Relaxed structures: PtPd6Au2

One point defect at a time was put into PtPd6Au2: Pd vacancy (next to 1 Au, 8 Pd and 3 Pt); Au vacancy. The perfect cell has 36 atoms. Its lattice was held, and the atoms relaxed.

PtPd6Au2 (C2/m), relaxed in r2SCAN+rVV10:
{"group": "C2/m", "cell": {"a": 8.813, "b": 3.938, "c": 8.354, "beta": 108.55}, "sites": [["Au", "4i", 0.1674, 0.5, 0.5585], ["Pd", "4i", 0.0022, 0, 0.6712], ["Pd", "4i", 0.162, 0.5, 0.216], ["Pd", "4i", 0.1689, 0.5, 0.8918], ["Pt", "2a", 0, 0, 0]]}

A neutral Pd vacancy (next to 1 Au, 8 Pd and 3 Pt) in PtPd6Au2 (C2/m), 36-atom cell, relaxed in r2SCAN:
35
Lattice="0 -7.9079 0 8.8528 0 0.005 -2.6408 -3.954 7.9692" pbc="T T T"
Pt 0.044 -7.908 0.022
Pt 0.028 -3.954 0.015
Pd 7.076 -5.943 0.862
Pd 2.642 -3.954 0.87
Pd 7.076 -1.965 0.862
Pd 5.226 -7.908 1.671
Pd 0.864 -5.96 1.725
Pd 5.273 -3.954 1.7
Pd 0.864 -1.948 1.725
Pd 7.952 -7.908 2.636
Pd 3.51 -5.967 2.568
Pd 7.955 -3.954 2.628
Pd 3.51 -1.94 2.568
Au 1.776 -7.908 3.467
Au 6.188 -5.938 3.508
Au 1.77 -3.954 3.513
Au 6.188 -1.97 3.508
Au 4.425 -7.908 4.432
Au 4.426 -3.954 4.428
Au 0.002 -9.887 4.477
Au 0.002 -5.929 4.477
Pd 2.669 -9.884 5.341
Pd 2.669 -5.932 5.341
Pd -1.747 -7.908 5.373
Pd -1.754 -3.954 5.355
Pd 5.372 -9.893 6.257
Pd 0.922 -7.908 6.277
Pd 5.372 -5.923 6.257
Pd 0.915 -3.954 6.333
Pd 3.603 -7.908 7.097
Pd 3.574 -3.954 7.092
Pd -0.826 -9.948 7.172
Pd -0.826 -5.868 7.172
Pt 1.786 -9.898 7.97
Pt 1.786 -5.918 7.97

A neutral Pd vacancy (next to 1 Au, 8 Pd and 3 Pt) in PtPd6Au2 (C2/m), 36-atom cell, relaxed in PBEsol:
35
Lattice="0 -7.8486 0 8.7784 0 -0.0033 -2.626 -3.9243 7.8923" pbc="T T T"
Pt 0.042 -7.849 0.02
Pt 0.025 -3.924 0.013
Pd 7.016 -5.897 0.849
Pd 7.016 -1.952 0.849
Pd 2.623 -3.924 0.858
Pd 5.186 -7.849 1.66
Pd 0.86 -5.911 1.709
Pd 5.231 -3.924 1.689
Pd 0.86 -1.937 1.709
Pd 3.48 -5.92 2.543
Pd 3.48 -1.929 2.543
Pd 7.886 -7.849 2.597
Pd 7.886 -3.924 2.595
Au 1.76 -7.849 3.432
Au 6.134 -5.894 3.473
Au 1.754 -3.924 3.481
Au 6.134 -1.954 3.473
Au -0.001 -9.812 4.425
Au 4.383 -7.849 4.384
Au -0.001 -5.885 4.425
Au 4.386 -3.924 4.383
Pd 2.643 -9.81 5.285
Pd -1.737 -7.849 5.316
Pd 2.643 -5.888 5.285
Pd -1.742 -3.924 5.306
Pd 5.316 -9.816 6.187
Pd 0.905 -7.849 6.203
Pd 5.316 -5.881 6.187
Pd 0.899 -3.924 6.259
Pd 3.556 -7.849 7.025
Pd 3.533 -3.924 7.023
Pd -0.83 -9.866 7.094
Pd -0.83 -5.831 7.094
Pt 1.763 -9.822 7.89
Pt 1.763 -5.875 7.89

A neutral Pd vacancy (next to 1 Au, 8 Pd and 3 Pt) in PtPd6Au2 (C2/m), 36-atom cell, relaxed in r2SCAN+rVV10:
35
Lattice="0 -7.8767 0 8.8133 0 -0.0133 -2.6454 -3.9383 7.9241" pbc="T T T"
Pt 0.049 -7.877 0.022
Pt 4.406 -5.924 -0.006
Pt 0.032 -3.938 0.014
Pt 4.406 -1.953 -0.006
Pd 7.04 -5.922 0.842
Pd 7.04 -1.955 0.842
Pd 2.628 -3.938 0.86
Pd 5.195 -7.877 1.653
Pd 0.858 -5.939 1.712
Pd 5.244 -3.938 1.68
Pd 0.858 -1.938 1.712
Pd 3.484 -5.949 2.544
Pd 3.484 -1.928 2.544
Pd 7.908 -7.877 2.603
Pd 7.91 -3.938 2.59
Au 1.759 -7.877 3.447
Au 6.149 -5.916 3.473
Au 1.752 -3.938 3.487
Au 6.149 -1.961 3.473
Au -0.009 -9.848 4.446
Au 4.397 -7.877 4.399
Au -0.009 -5.905 4.446
Au 4.395 -3.938 4.387
Pd 2.649 -9.845 5.303
Pd -1.748 -7.877 5.343
Pd 2.649 -5.908 5.303
Pd -1.758 -3.938 5.319
Pd 5.339 -9.854 6.205
Pd 0.905 -7.877 6.237
Pd 5.339 -5.899 6.205
Pd 0.9 -3.938 6.284
Pd 3.574 -7.877 7.047
Pd 3.549 -3.938 7.039
Pd -0.832 -9.914 7.13
Pd -0.832 -5.839 7.13

A neutral Au vacancy in PtPd6Au2 (C2/m), 36-atom cell, relaxed in r2SCAN:
35
Lattice="0 -7.9079 0 8.8528 0 0.005 -2.6408 -3.954 7.9692" pbc="T T T"
Pt 4.417 -5.933 0.024
Pt 4.417 -1.975 0.024
Pd 2.628 -7.908 0.909
Pd 7.09 -5.934 0.867
Pd 2.64 -3.954 0.886
Pd 7.09 -1.974 0.867
Pd 5.279 -7.908 1.736
Pd 0.885 -5.96 1.732
Pd 5.287 -3.954 1.741
Pd 0.885 -1.948 1.732
Pd -0.831 -7.908 2.609
Pd -0.866 -3.954 2.623
Pd 3.49 -5.97 2.656
Pd 3.49 -1.938 2.656
Au 6.208 -5.947 3.519
Au 1.77 -3.954 3.535
Au 6.208 -1.961 3.519
Au 0.07 -9.805 4.414
Au 4.34 -7.908 4.431
Au 0.07 -6.011 4.414
Au 4.427 -3.954 4.453
Pd -1.75 -7.908 5.329
Pd -1.731 -3.954 5.318
Pd 2.655 -9.868 5.351
Pd 2.655 -5.948 5.351
Pd 5.339 -9.878 6.236
Pd 5.339 -5.938 6.236
Pd 0.913 -3.954 6.247
Pd 0.933 -7.908 6.251
Pd -0.858 -9.884 7.096
Pd 3.554 -7.908 7.115
Pd -0.858 -5.931 7.096
Pd 3.562 -3.954 7.119
Pt 6.215 -7.908 7.961
Pt -2.627 -3.954 7.954

A neutral Au vacancy in PtPd6Au2 (C2/m), 36-atom cell, relaxed in PBEsol:
35
Lattice="0 -7.8486 0 8.7784 0 -0.0033 -2.626 -3.9243 7.8923" pbc="T T T"
Pt 4.381 -5.889 0.016
Pt 4.381 -1.96 0.016
Pd 2.607 -7.849 0.896
Pd 7.027 -5.89 0.854
Pd 2.62 -3.924 0.873
Pd 7.027 -1.959 0.854
Pd 5.235 -7.849 1.719
Pd 0.875 -5.914 1.718
Pd 5.244 -3.924 1.723
Pd 0.875 -1.934 1.718
Pd -0.829 -7.849 2.587
Pd 3.461 -5.923 2.622
Pd -0.864 -3.924 2.599
Pd 3.461 -1.926 2.622
Au 6.152 -5.902 3.484
Au 1.753 -3.924 3.497
Au 6.152 -1.946 3.484
Au 0.061 -9.737 4.37
Au 4.301 -7.849 4.381
Au 0.061 -5.96 4.37
Au 4.385 -3.924 4.403
Pd 2.629 -9.795 5.292
Pd -1.741 -7.849 5.281
Pd 2.629 -5.903 5.292
Pd -1.724 -3.924 5.271
Pd 5.287 -9.802 6.168
Pd 0.919 -7.849 6.178
Pd 5.287 -5.895 6.168
Pd 0.898 -3.924 6.177
Pd -0.857 -9.81 7.026
Pd 3.518 -7.849 7.039
Pd -0.857 -5.887 7.026
Pd 3.524 -3.924 7.043
Pt -2.622 -7.849 7.884
Pt -2.614 -3.924 7.88

A neutral Au vacancy in PtPd6Au2 (C2/m), 36-atom cell, relaxed in r2SCAN+rVV10:
35
Lattice="0 -7.8767 0 8.8133 0 -0.0133 -2.6454 -3.9383 7.9241" pbc="T T T"
Pt 4.399 -5.91 0.016
Pt 4.399 -1.967 0.016
Pd 7.053 -5.912 0.848
Pd 7.053 -1.965 0.848
Pd 2.61 -7.877 0.901
Pd 2.625 -3.938 0.876
Pd 5.253 -7.877 1.716
Pd 0.875 -5.938 1.721
Pd 5.257 -3.938 1.723
Pd 0.875 -1.939 1.721
Pd -0.831 -7.877 2.594
Pd 3.465 -5.948 2.632
Pd -0.87 -3.938 2.607
Pd 3.465 -1.929 2.632
Au 6.172 -5.924 3.486
Au 1.753 -3.938 3.509
Au 6.172 -1.952 3.486
Au 0.06 -9.766 4.384
Au 4.307 -7.877 4.393
Au 0.06 -5.987 4.384
Au 4.397 -3.938 4.415
Pd 2.632 -9.827 5.31
Pd -1.755 -7.877 5.3
Pd 2.632 -5.926 5.31
Pd -1.732 -3.938 5.285
Pd 5.304 -9.838 6.185
Pd 0.92 -7.877 6.206
Pd 5.304 -5.916 6.185
Pd 0.9 -3.938 6.203
Pd -0.864 -9.847 7.051
Pd 3.529 -7.877 7.065
Pd -0.864 -5.907 7.051
Pd 3.535 -3.938 7.064
Pt -2.64 -7.877 7.914
Pt -2.632 -3.938 7.905
